Relaxed structures: Cu2SnSiO6

Shear strain was applied to Cu2SnSiO6 between [100] and [010]. The strain is the decrease of the right angle between them, in hundredths of a radian. Indices refer to the conventional cell of the ordered crystal (Pmm2). Only the atoms relaxed in the strained cells.

Cu2SnSiO6 (Pmm2), spin-polarized, not the ground state, relaxed in HSE06 (our DFT code) (doubtful: two programs disagree under PBEsol):
{"group": "Pmm2", "cell": {"a": 2.963, "b": 8.794, "c": 5.076}, "sites": [["Cu", "2g", 0, 0.2591, 0.0204], ["O", "1a", 0, 0, 0.3486], ["O", "1b", 0, 0.5, 0.5516], ["O", "2h", 0.5, 0.1779, 0.8179], ["O", "2h", 0.5, 0.3464, 0.2174], ["Si", "1d", 0.5, 0.5, 0.3945], ["Sn", "1c", 0.5, 0, 0.5937]]}

Cu2SnSiO6 (Pmm2), spin-polarized, not the ground state, relaxed in PBEsol (our DFT code) (doubtful: it relaxed to a cell whose proportions differ from the given one's by over 8%):
{"group": "Pmm2", "cell": {"a": 2.969, "b": 7.983, "c": 5.063}, "sites": [["Cu", "2g", 0, 0.2542, 0.0247], ["O", "1a", 0, 0, 0.3061], ["O", "1b", 0, 0.5, 0.5798], ["O", "2h", 0.5, 0.1958, 0.797], ["O", "2h", 0.5, 0.3294, 0.2432], ["Si", "1d", 0.5, 0.5, 0.4247], ["Sn", "1c", 0.5, 0, 0.5594]]}

Cu2SnSiO6 (Pmm2), spin-polarized, not the ground state, relaxed in r2SCAN (our DFT code) (doubtful: it relaxed to a cell whose proportions differ from the given one's by over 8%):
{"group": "Pmm2", "cell": {"a": 2.967, "b": 8.1, "c": 5.042}, "sites": [["Cu", "2g", 0, 0.2566, 0.0227], ["O", "1a", 0, 0, 0.3097], ["O", "1b", 0, 0.5, 0.5802], ["O", "2h", 0.5, 0.1905, 0.7982], ["O", "2h", 0.5, 0.3337, 0.2418], ["Si", "1d", 0.5, 0.5, 0.4242], ["Sn", "1c", 0.5, 0, 0.5606]]}

Cu2SnSiO6 (Pmm2), spin-polarized, not the ground state, relaxed in N12 (VASP):
{"group": "Pmm2", "cell": {"a": 2.953, "b": 8.39, "c": 5.086}, "sites": [["Cu", "2g", 0, 0.2564, 0.0249], ["O", "1a", 0, 0, 0.3312], ["O", "1b", 0, 0.5, 0.557], ["O", "2h", 0.5, 0.1873, 0.807], ["O", "2h", 0.5, 0.3392, 0.2309], ["Si", "1d", 0.5, 0.5, 0.4064], ["Sn", "1c", 0.5, 0, 0.5798]]}

Cu2SnSiO6 (Pmm2), spin-polarized, not the ground state, relaxed in PBEsol+U (VASP) (doubtful: it relaxed to a cell whose proportions differ from the given one's by over 8%):
{"group": "Pmm2", "cell": {"a": 2.962, "b": 7.936, "c": 4.977}, "sites": [["Cu", "2g", 0, 0.253, 0.0245], ["O", "1a", 0, 0, 0.2893], ["O", "1b", 0, 0.5, 0.5962], ["O", "2h", 0.5, 0.1924, 0.7959], ["O", "2h", 0.5, 0.3303, 0.2452], ["Si", "1d", 0.5, 0.5, 0.4344], ["Sn", "1c", 0.5, 0, 0.5489]]}

Cu2SnSiO6 (Pmm2), spin-polarized, not the ground state, relaxed in HISS (our DFT code):
{"group": "Pmm2", "cell": {"a": 2.955, "b": 8.511, "c": 5.0}, "sites": [["Cu", "2g", 0, 0.2582, 0.0204], ["O", "1a", 0, 0, 0.3331], ["O", "1b", 0, 0.5, 0.5663], ["O", "2h", 0.5, 0.1795, 0.8095], ["O", "2h", 0.5, 0.3431, 0.227], ["Si", "1d", 0.5, 0.5, 0.4087], ["Sn", "1c", 0.5, 0, 0.5779]]}

Cu2SnSiO6 (Pmm2), +0.75% shear strain between [100] and [010], spin-polarized, not the ground state, relaxed in HSE06 (our DFT code) (doubtful: two programs disagree under PBEsol):
{"group": "P2", "cell": {"a": 2.962, "b": 5.081, "c": 8.793, "beta": 90.43}, "sites": [["Cu", "2e", 0.0038, 0.0205, 0.741], ["O", "1a", 0, 0.3489, 0], ["O", "1b", 0, 0.5513, 0.5], ["O", "2e", 0.4949, 0.818, 0.1779], ["O", "2e", 0.4976, 0.2174, 0.3463], ["Si", "1d", 0.5, 0.3943, 0.5], ["Sn", "1c", 0.5, 0.5939, 0]]}

Cu2SnSiO6 (Pmm2), +0.75% shear strain between [100] and [010], spin-polarized, not the ground state, relaxed in PBEsol (our DFT code) (doubtful: it relaxed to a cell whose proportions differ from the given one's by over 8%):
{"group": "P2", "cell": {"a": 2.969, "b": 5.063, "c": 7.984, "beta": 90.43}, "sites": [["Cu", "2e", 0.0031, 0.0248, 0.7459], ["O", "1a", 0, 0.3061, 0], ["O", "1b", 0, 0.5797, 0.5], ["O", "2e", 0.496, 0.797, 0.1958], ["O", "2e", 0.4981, 0.2432, 0.3294], ["Si", "1d", 0.5, 0.4247, 0.5], ["Sn", "1c", 0.5, 0.5594, 0]]}

Cu2SnSiO6 (Pmm2), +0.75% shear strain between [100] and [010], spin-polarized, not the ground state, relaxed in r2SCAN (our DFT code) (doubtful: it relaxed to a cell whose proportions differ from the given one's by over 8%):
{"group": "P2", "cell": {"a": 2.967, "b": 5.042, "c": 8.101, "beta": 90.43}, "sites": [["Cu", "2e", 0.0035, 0.0227, 0.7434], ["O", "1a", 0, 0.3098, 0], ["O", "1b", 0, 0.5802, 0.5], ["O", "2e", 0.4954, 0.7982, 0.1905], ["O", "2e", 0.4978, 0.2418, 0.3337], ["Si", "1d", 0.5, 0.4242, 0.5], ["Sn", "1c", 0.5, 0.5607, 0]]}

Cu2SnSiO6 (Pmm2), +0.75% shear strain between [100] and [010], spin-polarized, not the ground state, relaxed in N12 (VASP):
{"group": "P2", "cell": {"a": 2.953, "b": 5.086, "c": 8.388, "beta": 90.43}, "sites": [["Cu", "2e", 0.0028, 0.0249, 0.7436], ["O", "1a", 0, 0.3312, 0], ["O", "1b", 0, 0.5571, 0.5], ["O", "2e", 0.4962, 0.8069, 0.1873], ["O", "2e", 0.4983, 0.231, 0.3392], ["Si", "1d", 0.5, 0.4065, 0.5], ["Sn", "1c", 0.5, 0.5797, 0]]}

Cu2SnSiO6 (Pmm2), +1.5% shear strain between [100] and [010], spin-polarized, not the ground state, relaxed in HSE06 (our DFT code) (doubtful: two programs disagree under PBEsol):
{"group": "P2", "cell": {"a": 2.963, "b": 5.081, "c": 8.793, "beta": 90.86}, "sites": [["Cu", "2e", 0.0076, 0.0205, 0.741], ["O", "1a", 0, 0.3489, 0], ["O", "1b", 0, 0.5512, 0.5], ["O", "2e", 0.4898, 0.818, 0.1778], ["O", "2e", 0.4953, 0.2173, 0.3463], ["Si", "1d", 0.5, 0.3943, 0.5], ["Sn", "1c", 0.5, 0.5939, 0]]}

Cu2SnSiO6 (Pmm2), +1.5% shear strain between [100] and [010], spin-polarized, not the ground state, relaxed in PBEsol (our DFT code) (doubtful: it relaxed to a cell whose proportions differ from the given one's by over 8%):
{"group": "P2", "cell": {"a": 2.97, "b": 5.063, "c": 7.984, "beta": 90.86}, "sites": [["Cu", "2e", 0.0061, 0.0248, 0.7459], ["O", "1a", 0, 0.3061, 0], ["O", "1b", 0, 0.5797, 0.5], ["O", "2e", 0.4921, 0.7971, 0.1958], ["O", "2e", 0.4962, 0.2432, 0.3294], ["Si", "1d", 0.5, 0.4247, 0.5], ["Sn", "1c", 0.5, 0.5594, 0]]}

Cu2SnSiO6 (Pmm2), +1.5% shear strain between [100] and [010], spin-polarized, not the ground state, relaxed in r2SCAN (our DFT code) (doubtful: it relaxed to a cell whose proportions differ from the given one's by over 8%):
{"group": "P2", "cell": {"a": 2.967, "b": 5.042, "c": 8.101, "beta": 90.86}, "sites": [["Cu", "2e", 0.0069, 0.0227, 0.7435], ["O", "1a", 0, 0.3098, 0], ["O", "1b", 0, 0.5802, 0.5], ["O", "2e", 0.4908, 0.7982, 0.1904], ["O", "2e", 0.4957, 0.2417, 0.3337], ["Si", "1d", 0.5, 0.4242, 0.5], ["Sn", "1c", 0.5, 0.5607, 0]]}

Cu2SnSiO6 (Pmm2), +1.5% shear strain between [100] and [010], spin-polarized, not the ground state, relaxed in N12 (VASP):
{"group": "P2", "cell": {"a": 2.953, "b": 5.086, "c": 8.388, "beta": 90.86}, "sites": [["Cu", "2e", 0.0062, 0.0248, 0.7436], ["O", "1a", 0, 0.3312, 0], ["O", "1b", 0, 0.5572, 0.5], ["O", "2e", 0.4918, 0.8069, 0.1873], ["O", "2e", 0.4961, 0.231, 0.3392], ["Si", "1d", 0.5, 0.4065, 0.5], ["Sn", "1c", 0.5, 0.5797, 0]]}

Cu2SnSiO6 (Pmm2), +2.25% shear strain between [100] and [010], spin-polarized, not the ground state, relaxed in HSE06 (our DFT code) (doubtful: two programs disagree under PBEsol):
{"group": "P2", "cell": {"a": 2.963, "b": 5.081, "c": 8.793, "beta": 91.3}, "sites": [["Cu", "2e", 0.0115, 0.0205, 0.741], ["O", "1a", 0, 0.3489, 0], ["O", "1b", 0, 0.5512, 0.5], ["O", "2e", 0.4847, 0.8181, 0.1777], ["O", "2e", 0.4929, 0.2173, 0.3463], ["Si", "1d", 0.5, 0.3942, 0.5], ["Sn", "1c", 0.5, 0.5939, 0]]}

Cu2SnSiO6 (Pmm2), +2.25% shear strain between [100] and [010], spin-polarized, not the ground state, relaxed in PBEsol (our DFT code) (doubtful: it relaxed to a cell whose proportions differ from the given one's by over 8%):
{"group": "P2", "cell": {"a": 2.97, "b": 5.063, "c": 7.984, "beta": 91.29}, "sites": [["Cu", "2e", 0.0092, 0.0247, 0.7458], ["O", "1a", 0, 0.3062, 0], ["O", "1b", 0, 0.5798, 0.5], ["O", "2e", 0.4881, 0.797, 0.1957], ["O", "2e", 0.4943, 0.2431, 0.3294], ["Si", "1d", 0.5, 0.4247, 0.5], ["Sn", "1c", 0.5, 0.5595, 0]]}

Cu2SnSiO6 (Pmm2), +2.25% shear strain between [100] and [010], spin-polarized, not the ground state, relaxed in r2SCAN (our DFT code) (doubtful: it relaxed to a cell whose proportions differ from the given one's by over 8%):
{"group": "P2", "cell": {"a": 2.967, "b": 5.042, "c": 8.101, "beta": 91.29}, "sites": [["Cu", "2e", 0.0104, 0.0227, 0.7435], ["O", "1a", 0, 0.3098, 0], ["O", "1b", 0, 0.5802, 0.5], ["O", "2e", 0.4863, 0.7982, 0.1903], ["O", "2e", 0.4935, 0.2417, 0.3337], ["Si", "1d", 0.5, 0.4242, 0.5], ["Sn", "1c", 0.5, 0.5607, 0]]}

Cu2SnSiO6 (Pmm2), +2.25% shear strain between [100] and [010], spin-polarized, not the ground state, relaxed in N12 (VASP):
{"group": "P2", "cell": {"a": 2.953, "b": 5.086, "c": 8.388, "beta": 91.29}, "sites": [["Cu", "2e", 0.0107, 0.0249, 0.7437], ["O", "1a", 0, 0.3311, 0], ["O", "1b", 0, 0.5571, 0.5], ["O", "2e", 0.486, 0.807, 0.1871], ["O", "2e", 0.4932, 0.2309, 0.3392], ["Si", "1d", 0.5, 0.4064, 0.5], ["Sn", "1c", 0.5, 0.5796, 0]]}

Cu2SnSiO6 (Pmm2), +2.25% shear strain between [100] and [010], spin-polarized, not the ground state, relaxed in PBEsol+U (VASP) (doubtful: it relaxed to a cell whose proportions differ from the given one's by over 8%):
{"group": "P2", "cell": {"a": 2.962, "b": 4.976, "c": 7.937, "beta": 91.29}, "sites": [["Cu", "2e", 0.0094, 0.0245, 0.747], ["O", "1a", 0, 0.2893, 0], ["O", "1b", 0, 0.5962, 0.5], ["O", "2e", 0.487, 0.7958, 0.1923], ["O", "2e", 0.4946, 0.2452, 0.3303], ["Si", "1d", 0.5, 0.4344, 0.5], ["Sn", "1c", 0.5, 0.549, 0]]}

Cu2SnSiO6 (Pmm2), +2.25% shear strain between [100] and [010], spin-polarized, not the ground state, relaxed in HISS (our DFT code):
{"group": "P2", "cell": {"a": 2.956, "b": 5.001, "c": 8.512, "beta": 91.29}, "sites": [["Cu", "2e", 0.0108, 0.0204, 0.7419], ["O", "1a", 0, 0.3333, 0], ["O", "1b", 0, 0.5661, 0.5], ["O", "2e", 0.4854, 0.8097, 0.1793], ["O", "2e", 0.4933, 0.2269, 0.3431], ["Si", "1d", 0.5, 0.4085, 0.5], ["Sn", "1c", 0.5, 0.5782, 0]]}
